Crystal record: MnCo5Ni4 (Pmmm)

MnCo5Ni4 was modelled from MnFe5Ni4 (Pmmm; itself made from NiFe by substitution) by replacing Fe by Co.

PBEsol: plane-wave DFT, gave the structure
HSE06: hybrid DFT, relaxed for itself
SevenNet-0: machine-learned potential, relaxed for itself
r2SCAN: meta-GGA DFT, relaxed for itself

Computing times, on virtual CPUs of a shared AMD EPYC server
Method | k-points | One run
PBEsol | 13×9×3 | 2 min on 1 CPU
r2SCAN | 13×9×3 | 1.8 min on 1 CPU
HSE06 | 12×9×3 | 77 s on 16 CPUs
HISS | 12×9×3 | 91 s on 16 CPUs
SevenNet-0 | n/a | under 1 s on 1 CPU
PBEsol+DMFT (w2dynamics) | 14×10×4 | not given
One run is the wall time to compute the 10-atom cell from scratch, at fixed geometry with those k-points, plus any analysis of its bands, orbitals and charges, which differs between methods. DMFT's k-points and times are for primitive cells, which can have fewer atoms, and one run covers its bands and all the iterations of its loop.

The formation energy's elemental references include antiferromagnetic fcc Mn. HSE06 tends to make a metal's bands too wide and its moments too large, so a GGA is often nearer to measurement. The density of states is a broadened average over interpolated bands, and can be 20% or more from the value at the Fermi level itself. Bulk MnCo5Ni4 was computed with parallel spins. At its relaxed geometry under PBEsol, the lower of two antiparallel starts ends within 15 meV per magnetic atom, so the true order is left open.

data_MnCo5Ni4
_symmetry_space_group_name_H-M 'Pmmm'
_symmetry_Int_Tables_number 47
_cell_length_a 2.429
_cell_length_b 3.499
_cell_length_c 12.174
_cell_angle_alpha 90
_cell_angle_beta 90
_cell_angle_gamma 90
loop_
_atom_site_label
_atom_site_fract_x
_atom_site_fract_y
_atom_site_fract_z
Mn1 0.5 0.5 0
Co1 0 0 0.2994
Co2 0 0 0.5
Co3 0 0 0.0984
Ni1 0.5 0.5 0.4002
Ni2 0.5 0.5 0.1997

Property | Method and value
Formation energy (eV/atom) | SevenNet-0 gives 0.033
Spin moment per atom (μB) | HSE06 gives 1.74, r2SCAN gives 1.60
Volume per atom (Å³) | SevenNet-0 gives 10.74
Bulk modulus (GPa) | SevenNet-0 gives 122
Density of states within 0.4 eV of E_F (states/eV per atom) | HSE06 gives 0.37, r2SCAN gives 0.85

The force field MEAM disagrees on the bulk modulus, giving 198 GPa. Dynamical mean-field theory (PBEsol+DMFT in w2dynamics; U = 7.3 eV and J = 0.88 eV on Co d; U = 6 eV and J = 0.76 eV on Mn d; U = 8.5 eV and J = 0.93 eV on Ni d) describes the paramagnet at 600 K. Such results depend on U and J. The paramagnet is a metal whose quasiparticles are damped, so its mass enhancement is rough. It has a mass enhancement of 2.3 and unscreened d moments of up to 1.3 μB.

At 0 K, SevenNet-0 finds it unstable, with imaginary vibration in a supercell of 80 atoms (down to 68i cm⁻¹). In PBEsol it is unstable against its elements.